Relaxed structures: SnS2

Biaxial strain was applied to SnS2 in the (0001) plane. Positive strain is tensile. The atoms and the rest of the lattice relaxed, so that the only stress is the imposed one.

SnS2 (P-3m1), relaxed in PBE+D3 (SIESTA):
{"group": "P-3m1", "cell": {"a": 3.721, "c": 5.9}, "sites": [["S", "2d", "1/3", "2/3", 0.2534], ["Sn", "1a", 0, 0, 0]]}

SnS2 (P-3m1), -1.6% biaxial strain in the (0001) plane, relaxed in PBE+D3(BJ) (Quantum ESPRESSO):
{"group": "P-3m1", "cell": {"a": 3.609, "c": 5.869}, "sites": [["S", "2d", "1/3", "2/3", 0.2554], ["Sn", "1a", 0, 0, 0]]}

SnS2 (P-3m1), -1.6% biaxial strain in the (0001) plane, relaxed in PBE+D3 (SIESTA):
{"group": "P-3m1", "cell": {"a": 3.662, "c": 5.98}, "sites": [["S", "2d", "1/3", "2/3", 0.2532], ["Sn", "1a", 0, 0, 0]]}

SnS2 (P-3m1), -0.8% biaxial strain in the (0001) plane, relaxed in PBE+D3 (SIESTA):
{"group": "P-3m1", "cell": {"a": 3.692, "c": 5.941}, "sites": [["S", "2d", "1/3", "2/3", 0.2532], ["Sn", "1a", 0, 0, 0]]}

SnS2 (P-3m1), +0.8% biaxial strain in the (0001) plane, relaxed in PBE+D3(BJ) (Quantum ESPRESSO) (doubtful):
{"group": "P-3m1", "cell": {"a": 3.697, "c": 5.741}, "sites": [["S", "2d", "1/3", "2/3", 0.2557], ["Sn", "1a", 0, 0, 0]]}

SnS2 (P-3m1), +0.8% biaxial strain in the (0001) plane, relaxed in PBE+D3 (SIESTA):
{"group": "P-3m1", "cell": {"a": 3.751, "c": 5.857}, "sites": [["S", "2d", "1/3", "2/3", 0.2535], ["Sn", "1a", 0, 0, 0]]}

SnS2 (P-3m1), +1.6% biaxial strain in the (0001) plane, relaxed in r2SCAN+D3(BJ) (VASP):
{"group": "P-3m1", "cell": {"a": 3.716, "c": 5.864}, "sites": [["S", "2d", "1/3", "2/3", 0.2459], ["Sn", "1a", 0, 0, 0]]}

SnS2 (P-3m1), +1.6% biaxial strain in the (0001) plane, relaxed in PBE+D3 (SIESTA):
{"group": "P-3m1", "cell": {"a": 3.781, "c": 5.801}, "sites": [["S", "2d", "1/3", "2/3", 0.2542], ["Sn", "1a", 0, 0, 0]]}

SnS2 (P-3m1), +1.6% biaxial strain in the (0001) plane, other dimensions held, relaxed in PBE+D3(BJ) (Quantum ESPRESSO) (doubtful):
{"group": "P-3m1", "cell": {"a": 3.727, "c": 5.781}, "sites": [["S", "2d", "1/3", "2/3", 0.2526], ["Sn", "1a", 0, 0, 0]]}

SnS2 (P-3m1), +1.6% biaxial strain in the (0001) plane, other dimensions held, relaxed in PBE+D3 (SIESTA):
{"group": "P-3m1", "cell": {"a": 3.781, "c": 5.9}, "sites": [["S", "2d", "1/3", "2/3", 0.2505], ["Sn", "1a", 0, 0, 0]]}
